Relaxed structures: Mg9In2Sn

In Mg9In2Sn, one Mg atom in 36 (site 1 of 4) was replaced by Ag or Cd. All runs used one cell of 48 atoms, in which the atoms and the lattice relaxed.

Mg9In2Sn (P4/mmm), relaxed in r2SCAN (our DFT code) (doubtful: the k-mesh, or the interpolation on it, may be too coarse):
{"group": "P4/mmm", "cell": {"a": 4.447, "c": 13.475}, "sites": [["In", "2h", 0.5, 0.5, 0.334], ["Mg", "1a", 0, 0, 0], ["Mg", "2e", 0, 0.5, 0.5], ["Mg", "2g", 0, 0, 0.3335], ["Mg", "4i", 0, 0.5, 0.1673], ["Sn", "1c", 0.5, 0.5, 0]]}

Mg9In2Sn (P4/mmm), relaxed in PBEsol (our DFT code) (doubtful: the k-mesh, or the interpolation on it, may be too coarse):
{"group": "P4/mmm", "cell": {"a": 4.449, "c": 13.386}, "sites": [["In", "2h", 0.5, 0.5, 0.334], ["Mg", "1a", 0, 0, 0], ["Mg", "2e", 0, 0.5, 0.5], ["Mg", "2g", 0, 0, 0.3335], ["Mg", "4i", 0, 0.5, 0.1673], ["Sn", "1c", 0.5, 0.5, 0]]}

Mg9In2Sn (P4/mmm), relaxed in BEEF-vdW (VASP) (doubtful: the k-mesh, or the interpolation on it, may be too coarse):
{"group": "P4/mmm", "cell": {"a": 4.518, "c": 13.51}, "sites": [["In", "2h", 0.5, 0.5, 0.3339], ["Mg", "1a", 0, 0, 0], ["Mg", "2e", 0, 0.5, 0.5], ["Mg", "2g", 0, 0, 0.3332], ["Mg", "4i", 0, 0.5, 0.167], ["Sn", "1c", 0.5, 0.5, 0]]}

Mg9In2Sn (P4/mmm), relaxed in r2SCAN+D3(BJ) (our DFT code) (doubtful: the k-mesh, or the interpolation on it, may be too coarse):
{"group": "P4/mmm", "cell": {"a": 4.41, "c": 13.371}, "sites": [["In", "2h", 0.5, 0.5, 0.3339], ["Mg", "1a", 0, 0, 0], ["Mg", "2e", 0, 0.5, 0.5], ["Mg", "2g", 0, 0, 0.3335], ["Mg", "4i", 0, 0.5, 0.1674], ["Sn", "1c", 0.5, 0.5, 0]]}

Mg9In2Sn (P4/mmm), relaxed in HSE06 (our DFT code) (doubtful: the k-mesh, or the interpolation on it, may be too coarse):
{"group": "P4/mmm", "cell": {"a": 4.463, "c": 13.555}, "sites": [["In", "2h", 0.5, 0.5, 0.334], ["Mg", "1a", 0, 0, 0], ["Mg", "2e", 0, 0.5, 0.5], ["Mg", "2g", 0, 0, 0.3333], ["Mg", "4i", 0, 0.5, 0.1669], ["Sn", "1c", 0.5, 0.5, 0]]}

Mg9In2Sn (P4/mmm), relaxed in LDA (CP2K):
{"group": "P4/mmm", "cell": {"a": 4.451, "c": 13.323}, "sites": [["In", "2h", 0.5, 0.5, 0.334], ["Mg", "1a", 0, 0, 0], ["Mg", "2e", 0, 0.5, 0.5], ["Mg", "2g", 0, 0, 0.3335], ["Mg", "4i", 0, 0.5, 0.1671], ["Sn", "1c", 0.5, 0.5, 0]]}

Ag substituting for Mg (site 1 of 4) in Mg9In2Sn (P4/mmm), 1 in 36, relaxed in r2SCAN (our DFT code) (doubtful: the k-mesh, or the interpolation on it, may be too coarse):
{"group": "I4/mmm", "cell": {"a": 8.909, "c": 26.698}, "sites": [["Ag", "2a", 0, 0, 0], ["In", "16m", 0.2481, 0.2481, 0.1663], ["Mg", "2b", 0, 0, 0.5], ["Mg", "4c", 0, 0.5, 0], ["Mg", "4e", 0, 0, 0.1669], ["Mg", "4e", 0, 0, 0.3336], ["Mg", "8g", 0, 0.5, 0.1657], ["Mg", "16n", 0, 0.2453, 0.0809], ["Mg", "16n", 0, 0.2506, 0.2504], ["Mg", "16n", 0, 0.2512, 0.4162], ["Sn", "8h", 0.2465, 0.2465, 0.5]]}

Ag substituting for Mg (site 1 of 4) in Mg9In2Sn (P4/mmm), 1 in 36, relaxed in PBEsol (our DFT code) (doubtful: the k-mesh, or the interpolation on it, may be too coarse):
{"group": "I4/mmm", "cell": {"a": 8.918, "c": 26.479}, "sites": [["Ag", "2a", 0, 0, 0], ["In", "16m", 0.2481, 0.2481, 0.1663], ["Mg", "2b", 0, 0, 0.5], ["Mg", "4c", 0, 0.5, 0], ["Mg", "4e", 0, 0, 0.167], ["Mg", "4e", 0, 0, 0.3337], ["Mg", "8g", 0, 0.5, 0.1658], ["Mg", "16n", 0, 0.2448, 0.0807], ["Mg", "16n", 0, 0.2505, 0.2504], ["Mg", "16n", 0, 0.2514, 0.4162], ["Sn", "8h", 0.2473, 0.2473, 0.5]]}

Ag substituting for Mg (site 1 of 4) in Mg9In2Sn (P4/mmm), 1 in 36, relaxed in BEEF-vdW (VASP) (doubtful: the k-mesh, or the interpolation on it, may be too coarse):
{"group": "I4/mmm", "cell": {"a": 9.066, "c": 26.738}, "sites": [["Ag", "2a", 0, 0, 0], ["In", "16m", 0.2482, 0.2482, 0.1664], ["Mg", "2b", 0, 0, 0.5], ["Mg", "4c", 0, 0.5, 0], ["Mg", "4e", 0, 0, 0.1665], ["Mg", "4e", 0, 0, 0.3338], ["Mg", "8g", 0, 0.5, 0.1658], ["Mg", "16n", 0, 0.2461, 0.0809], ["Mg", "16n", 0, 0.2504, 0.2503], ["Mg", "16n", 0, 0.2512, 0.4161], ["Sn", "8h", 0.2459, 0.2459, 0.5]]}

Ag substituting for Mg (site 1 of 4) in Mg9In2Sn (P4/mmm), 1 in 36, relaxed in r2SCAN+D3(BJ) (our DFT code) (doubtful: the k-mesh, or the interpolation on it, may be too coarse):
{"group": "I4/mmm", "cell": {"a": 8.83, "c": 26.507}, "sites": [["Ag", "2a", 0, 0, 0], ["In", "16m", 0.2482, 0.2482, 0.1664], ["Mg", "2b", 0, 0, 0.5], ["Mg", "4c", 0, 0.5, 0], ["Mg", "4e", 0, 0, 0.1669], ["Mg", "4e", 0, 0, 0.3337], ["Mg", "8g", 0, 0.5, 0.1658], ["Mg", "16n", 0, 0.2455, 0.0811], ["Mg", "16n", 0, 0.2503, 0.2504], ["Mg", "16n", 0, 0.2513, 0.4161], ["Sn", "8h", 0.2467, 0.2467, 0.5]]}

Ag substituting for Mg (site 1 of 4) in Mg9In2Sn (P4/mmm), 1 in 36, relaxed in HSE06 (our DFT code) (doubtful: the k-mesh, or the interpolation on it, may be too coarse):
{"group": "I4/mmm", "cell": {"a": 8.933, "c": 26.912}, "sites": [["Ag", "2a", 0, 0, 0], ["In", "16m", 0.2483, 0.2483, 0.1664], ["Mg", "2b", 0, 0, 0.5], ["Mg", "4c", 0, 0.5, 0], ["Mg", "4e", 0, 0, 0.1668], ["Mg", "4e", 0, 0, 0.3336], ["Mg", "8g", 0, 0.5, 0.1657], ["Mg", "16n", 0, 0.246, 0.0809], ["Mg", "16n", 0, 0.2507, 0.2503], ["Mg", "16n", 0, 0.2512, 0.4164], ["Sn", "8h", 0.247, 0.247, 0.5]]}

Cd substituting for Mg (site 1 of 4) in Mg9In2Sn (P4/mmm), 1 in 36, relaxed in r2SCAN (our DFT code) (doubtful: the k-mesh, or the interpolation on it, may be too coarse):
{"group": "I4/mmm", "cell": {"a": 8.922, "c": 26.797}, "sites": [["Cd", "2a", 0, 0, 0], ["In", "16m", 0.2486, 0.2486, 0.1667], ["Mg", "2b", 0, 0, 0.5], ["Mg", "4c", 0, 0.5, 0], ["Mg", "4e", 0, 0, 0.1669], ["Mg", "4e", 0, 0, 0.3334], ["Mg", "8g", 0, 0.5, 0.1664], ["Mg", "16n", 0, 0.2487, 0.0824], ["Mg", "16n", 0, 0.2502, 0.2502], ["Mg", "16n", 0, 0.2504, 0.4158], ["Sn", "8h", 0.2448, 0.2448, 0.5]]}

Cd substituting for Mg (site 1 of 4) in Mg9In2Sn (P4/mmm), 1 in 36, relaxed in PBEsol (our DFT code) (doubtful: the k-mesh, or the interpolation on it, may be too coarse):
{"group": "I4/mmm", "cell": {"a": 8.928, "c": 26.592}, "sites": [["Cd", "2a", 0, 0, 0], ["In", "16m", 0.2486, 0.2486, 0.1667], ["Mg", "2b", 0, 0, 0.5], ["Mg", "4c", 0, 0.5, 0], ["Mg", "4e", 0, 0, 0.1669], ["Mg", "4e", 0, 0, 0.3333], ["Mg", "8g", 0, 0.5, 0.1665], ["Mg", "16n", 0, 0.2484, 0.0823], ["Mg", "16n", 0, 0.2502, 0.2502], ["Mg", "16n", 0, 0.2505, 0.4158], ["Sn", "8h", 0.2452, 0.2452, 0.5]]}

Cd substituting for Mg (site 1 of 4) in Mg9In2Sn (P4/mmm), 1 in 36, relaxed in BEEF-vdW (VASP) (doubtful: the k-mesh, or the interpolation on it, may be too coarse):
{"group": "I4/mmm", "cell": {"a": 9.081, "c": 26.819}, "sites": [["Cd", "2a", 0, 0, 0], ["In", "16m", 0.2485, 0.2485, 0.1668], ["Mg", "2b", 0, 0, 0.5], ["Mg", "4c", 0, 0.5, 0], ["Mg", "4e", 0, 0, 0.1663], ["Mg", "4e", 0, 0, 0.3333], ["Mg", "8g", 0, 0.5, 0.1664], ["Mg", "16n", 0, 0.2496, 0.0822], ["Mg", "16n", 0, 0.25, 0.2501], ["Mg", "16n", 0, 0.25, 0.4157], ["Sn", "8h", 0.2439, 0.2439, 0.5]]}

Cd substituting for Mg (site 1 of 4) in Mg9In2Sn (P4/mmm), 1 in 36, relaxed in r2SCAN+D3(BJ) (our DFT code) (doubtful: the k-mesh, or the interpolation on it, may be too coarse):
{"group": "I4/mmm", "cell": {"a": 8.847, "c": 26.598}, "sites": [["Cd", "2a", 0, 0, 0], ["In", "16m", 0.2487, 0.2487, 0.1667], ["Mg", "2b", 0, 0, 0.5], ["Mg", "4c", 0, 0.5, 0], ["Mg", "4e", 0, 0, 0.167], ["Mg", "4e", 0, 0, 0.3333], ["Mg", "8g", 0, 0.5, 0.1664], ["Mg", "16n", 0, 0.2487, 0.0825], ["Mg", "16n", 0, 0.2504, 0.2502], ["Mg", "16n", 0, 0.2504, 0.4158], ["Sn", "8h", 0.2449, 0.2449, 0.5]]}

Cd substituting for Mg (site 1 of 4) in Mg9In2Sn (P4/mmm), 1 in 36, relaxed in HSE06 (our DFT code) (doubtful: the k-mesh, or the interpolation on it, may be too coarse):
{"group": "I4/mmm", "cell": {"a": 8.955, "c": 26.962}, "sites": [["Cd", "2a", 0, 0, 0], ["In", "16m", 0.2487, 0.2487, 0.1667], ["Mg", "2b", 0, 0, 0.5], ["Mg", "4c", 0, 0.5, 0], ["Mg", "4e", 0, 0, 0.1667], ["Mg", "4e", 0, 0, 0.3335], ["Mg", "8g", 0, 0.5, 0.1663], ["Mg", "16n", 0, 0.2492, 0.0823], ["Mg", "16n", 0, 0.2503, 0.2502], ["Mg", "16n", 0, 0.2504, 0.4161], ["Sn", "8h", 0.2449, 0.2449, 0.5]]}
